Relaxed structures: CuZnO2

The amount of Ga in strained CuZnO2 was varied, by putting it in place of one Zn atom in cells of 32 and 16 atoms. In each cell the atoms and the lattice normal to the strained plane relaxed.

CuZnO2 (P-4m2), under +1% of biaxial strain in the (001) plane, relaxed in LDA (VASP):
{"group": "P-4m2", "cell": {"a": 3.204, "c": 8.624}, "sites": [["Cu", "2g", 0, 0.5, 0.1184], ["O", "1b", 0.5, 0.5, 0], ["O", "1c", 0.5, 0.5, 0.5], ["O", "2e", 0, 0, 0.2435], ["Zn", "2g", 0, 0.5, 0.6296]]}

Ga substituting for Zn in CuZnO2 (P-4m2), under +1% of biaxial strain in the (001) plane, 12.5% Ga, relaxed in LDA (VASP):
32
Lattice="0 -6.4078 0 6.4078 0 0 -3.2039 -3.2039 8.6586" pbc="T T T"
O 1.602 -4.815 0.026
O 1.602 -1.593 0.026
Cu -0.016 -4.783 1
Cu 3.22 -4.783 1
Cu -0.016 -1.624 1
Cu 3.22 -1.624 1
O 0 -3.204 2.133
O 3.204 -3.204 2.133
O -0.067 -6.408 2.185
O 3.271 -6.408 2.185
Zn 1.602 -6.408 3.211
Ga 4.806 -6.408 3.212
Zn 1.602 -3.204 3.21
Zn 4.806 -3.204 3.192
O 1.602 -8.007 4.326
O 4.806 -7.944 4.285
O 4.806 -4.871 4.285
O 1.602 -4.809 4.326
Zn 0.018 -8.002 5.466
Zn 3.186 -8.002 5.466
Zn 0.018 -4.814 5.466
Zn 3.186 -4.814 5.466
O -0.017 -6.408 6.543
O 3.221 -6.408 6.543
O -0.028 -3.204 6.515
O 3.232 -3.204 6.515
Cu 1.602 -6.408 7.633
Cu 1.602 -3.204 7.594
Cu -1.602 -6.408 7.674
Cu -1.602 -3.204 7.66
O 1.602 -8.023 8.632
O 1.602 -4.792 8.632

Ga substituting for Zn in CuZnO2 (P-4m2), under +1% of biaxial strain in the (001) plane, 25% Ga, relaxed in LDA (VASP):
16
Lattice="3.2039 -3.2039 0 3.2039 3.2039 0 -3.2039 0 8.6862" pbc="T T T"
O 1.602 -1.587 -0.001
O 1.602 1.587 -0.001
Cu 3.204 -1.602 0.977
Cu 3.204 1.602 0.977
O -0.064 0 2.216
O 3.268 0 2.216
Zn 1.602 0 3.206
Ga 4.806 0 3.227
O 1.602 -1.663 4.296
O 1.602 1.663 4.296
Zn 0 -1.602 5.495
Zn 0 1.602 5.495
O 0.018 0 6.53
O 3.186 0 6.53
Cu -1.602 0 7.641
Cu 1.602 0 7.704
